Computed properties of HfFe2SnSb (I4mm)

HfFe2SnSb was modelled from HfFe2InSb (I4mm; itself made from Co2ZrSi2 by substitution) by replacing In by Sn.

Method
VASP relaxed the cell in PBE, with PBE PAW potentials (Fe, Sn_d, Sb, Hf_pv), a 450 eV cutoff, Gaussian smearing of 0.1 eV.

Computing times, on virtual CPUs of a shared server
Method | k-points | One run
PBE (VASP) | 9×9×3 | 2.4 min on 6 CPUs
One run is the wall time to compute the 10-atom cell from scratch, at fixed geometry with those k-points, plus any analysis of its bands, orbitals and charges, which differs between methods.

The cell's proportions changed by 23% as it relaxed. A machine-learned potential finds that this structure, once disturbed, distorts and gains at least 98 meV per atom. The density of states is a broadened average over interpolated bands, and can be 20% or more from the value at the Fermi level itself. Bulk HfFe2SnSb was computed with one antiparallel order, which can lower its symmetry. At its relaxed geometry under PBE, the parallel order ends about 15 meV per magnetic atom lower, so the moment, gap and stability given are not the ground state's.

Structure
The crystal is tetragonal, I4mm (No. 107), with a = 3.519 Å, c = 15.519 Å. Its sites are Fe 4b (0, 1/2, 0.2477); Sn 2a (0, 0, 0.3836); Sb 2a (0, 0, 0.6150); Hf 2a (0, 0, 0.0061).

Properties
Property | PBE
Formation energy (eV/atom) | 0.136
Volume per atom (Å³) | 19.21
Density of states within 0.4 eV of E_F (states/eV per atom) | 0.86

It has no band gap in PBE, and the states at the Fermi level are mainly Fe d and Hf d. The machine-learned potential SevenNet-0 has no result, as it relaxes the parent to another structure.

Stability
In PBE it is unstable against its elements.